Computed properties of Ta3Nb4Rh (P4/mmm)

The starting structure is a calculated one from the Alexandria database (agm005996582).

The geometry is from r2SCAN (our DFT code, 500 eV cutoff) under symmetry constraints. Single-point runs followed with the hybrid HSE06 (our DFT code). Values from PBEsol (our DFT code) and the machine-learned potential PET-OMat-S follow a separate relaxation.

Computing times, on virtual CPUs of a shared AMD EPYC server
Method | k-points | One run
r2SCAN (our DFT code) | 12×12×3 | 61 s on 1 CPU
r2SCAN (VASP) | 12×12×3 | not given
PBEsol (our DFT code) | 12×12×3 | 44 s on 1 CPU
r2SCAN+SOC (our DFT code) | 12×12×3 | 78 s on 2 CPUs
HSE06 (our DFT code) | 11×11×3 | 68 s on 8 CPUs
HISS (our DFT code) | 11×11×3 | 54 s on 8 CPUs
PET-OMat-S | n/a | under 1 s on 1 CPU
One run is the wall time to compute the 8-atom cell from scratch, at fixed geometry with those k-points, plus any analysis of its bands, orbitals and charges, which differs between methods.

HSE06 tends to make a metal's bands too wide and its moments too large, so a GGA is often nearer to measurement. The density of states is a broadened average over interpolated bands, and can be 20% or more from the value at the Fermi level itself.

The crystal is tetragonal (P4/mmm). Its primitive cell in POSCAR format:
Ta3Nb4Rh
1.0
3.2701 0 0
0 3.2701 0
0 0 13.0584
Nb Rh Ta
4 1 3
Direct
0.5 0.5 0.1296
0.5 0.5 0.8704
0.5 0.5 0.3806
0.5 0.5 0.6194
0 0 0.5
0 0 0
0 0 0.2542
0 0 0.7458

Property | r2SCAN | HSE06 | PBEsol | PET-OMat-S
Formation energy (eV/atom) | −0.130 | n/a | −0.121 | −0.105
Volume per atom (Å³) | 17.46 | n/a | 17.06 | 17.77
Bulk modulus (GPa) | n/a | n/a | 206 | 186
Density of states at E_F (states/eV per atom) | 0.94 | 0.79 | 0.95 | n/a
Shear modulus (GPa) | n/a | n/a | 50 | 35
Debye temperature from elasticity (K) | n/a | n/a | 263 | 221
Highest phonon at Γ (cm⁻¹) | n/a | n/a | 213 | 214

It has no band gap in r2SCAN, and the states at the Fermi level are mainly Nb d and Ta d. It has none in HSE06 or HISS either.

At 0 K, PBEsol finds no imaginary vibration at the zone centre, though PET-OMat-S finds it unstable, with imaginary vibration in a supercell of 32 atoms (down to 34i cm⁻¹).